Relaxed structures: VRu3

In VRu3, every V atom was replaced by Nb, Mo or Ta. Each began in the structure of VRu3, and the atoms and the lattice relaxed within its symmetry.

VRu3 (P63/mmc), relaxed in LDA (VASP):
{"group": "P6_3/mmc", "cell": {"a": 5.355, "c": 4.184}, "sites": [["Ru", "6h", 0.1693, 0.3386, 0.75], ["V", "2c", "1/3", "2/3", 0.25]]}

VRu3 (P63/mmc), relaxed in mBEEF (VASP):
{"group": "P6_3/mmc", "cell": {"a": 5.398, "c": 4.201}, "sites": [["Ru", "6h", 0.1694, 0.3387, 0.75], ["V", "2c", "1/3", "2/3", 0.25]]}

VRu3 (P63/mmc), relaxed in HSE06 (our DFT code):
{"group": "P6_3/mmc", "cell": {"a": 5.413, "c": 4.155}, "sites": [["Ru", "6h", 0.1703, 0.3406, 0.75], ["V", "2c", "1/3", "2/3", 0.25]]}

VRu3 (P63/mmc), relaxed in HSEsol+SOC (our DFT code):
{"group": "P6_3/mmc", "cell": {"a": 5.374, "c": 4.135}, "sites": [["Ru", "6h", 0.1701, 0.3402, 0.75], ["V", "2c", "1/3", "2/3", 0.25]]}

VRu3 (P63/mmc), relaxed in vdW-DF-C09 (SIESTA):
{"group": "P6_3/mmc", "cell": {"a": 5.401, "c": 4.227}, "sites": [["Ru", "6h", 0.1694, 0.3387, 0.75], ["V", "2c", "1/3", "2/3", 0.25]]}

NbRu3 (P63/mmc), relaxed in LDA (VASP):
{"group": "P6_3/mmc", "cell": {"a": 5.493, "c": 4.325}, "sites": [["Nb", "2c", "1/3", "2/3", 0.25], ["Ru", "6h", 0.1648, 0.3297, 0.75]]}

NbRu3 (P63/mmc), relaxed in HSEsol+SOC (our DFT code):
{"group": "P6_3/mmc", "cell": {"a": 5.492, "c": 4.288}, "sites": [["Nb", "2c", "1/3", "2/3", 0.25], ["Ru", "6h", 0.1663, 0.3326, 0.75]]}

MoRu3 (P63/mmc), relaxed in HSEsol+SOC (our DFT code):
{"group": "P6_3/mmc", "cell": {"a": 5.395, "c": 4.269}, "sites": [["Mo", "2c", "1/3", "2/3", 0.25], ["Ru", "6h", 0.1668, 0.3336, 0.75]]}

TaRu3 (P63/mmc), relaxed in LDA (VASP):
{"group": "P6_3/mmc", "cell": {"a": 5.496, "c": 4.311}, "sites": [["Ru", "6h", 0.1659, 0.3318, 0.75], ["Ta", "2c", "1/3", "2/3", 0.25]]}

TaRu3 (P63/mmc), relaxed in mBEEF (VASP):
{"group": "P6_3/mmc", "cell": {"a": 5.514, "c": 4.321}, "sites": [["Ru", "6h", 0.1665, 0.333, 0.75], ["Ta", "2c", "1/3", "2/3", 0.25]]}

TaRu3 (P63/mmc), relaxed in HSEsol+SOC (our DFT code):
{"group": "P6_3/mmc", "cell": {"a": 5.505, "c": 4.284}, "sites": [["Ru", "6h", 0.1667, 0.3334, 0.75], ["Ta", "2c", "1/3", "2/3", 0.25]]}

TaRu3 (P63/mmc), relaxed in vdW-DF-C09 (SIESTA):
{"group": "P6_3/mmc", "cell": {"a": 5.535, "c": 4.35}, "sites": [["Ru", "6h", 0.1662, 0.3323, 0.75], ["Ta", "2c", "1/3", "2/3", 0.25]]}

NbRu3 (P63/mmc), held on the lattice of VRu3, relaxed in r2SCAN (our DFT code):
{"group": "P6_3/mmc", "cell": {"a": 5.421, "c": 4.22}, "sites": [["Nb", "2c", "1/3", "2/3", 0.25], ["Ru", "6h", 0.1659, 0.3317, 0.75]]}

NbRu3 (P63/mmc), held on the lattice of VRu3, relaxed in PBEsol (our DFT code):
{"group": "P6_3/mmc", "cell": {"a": 5.388, "c": 4.212}, "sites": [["Nb", "2c", "1/3", "2/3", 0.25], ["Ru", "6h", 0.1658, 0.3315, 0.75]]}

NbRu3 (P63/mmc), held on the lattice of VRu3, relaxed in LDA (VASP):
{"group": "P6_3/mmc", "cell": {"a": 5.355, "c": 4.184}, "sites": [["Nb", "2c", "1/3", "2/3", 0.25], ["Ru", "6h", 0.1651, 0.3302, 0.75]]}

NbRu3 (P63/mmc), held on the lattice of VRu3, relaxed in r2SCAN+SOC (our DFT code):
{"group": "P6_3/mmc", "cell": {"a": 5.42, "c": 4.223}, "sites": [["Nb", "2c", "1/3", "2/3", 0.25], ["Ru", "6h", 0.1659, 0.3317, 0.75]]}

NbRu3 (P63/mmc), held on the lattice of VRu3, relaxed in HSE06 (our DFT code):
{"group": "P6_3/mmc", "cell": {"a": 5.413, "c": 4.155}, "sites": [["Nb", "2c", "1/3", "2/3", 0.25], ["Ru", "6h", 0.1666, 0.3331, 0.75]]}

NbRu3 (P63/mmc), held on the lattice of VRu3, relaxed in HSEsol+SOC (our DFT code):
{"group": "P6_3/mmc", "cell": {"a": 5.374, "c": 4.134}, "sites": [["Nb", "2c", "1/3", "2/3", 0.25], ["Ru", "6h", 0.1664, 0.3328, 0.75]]}
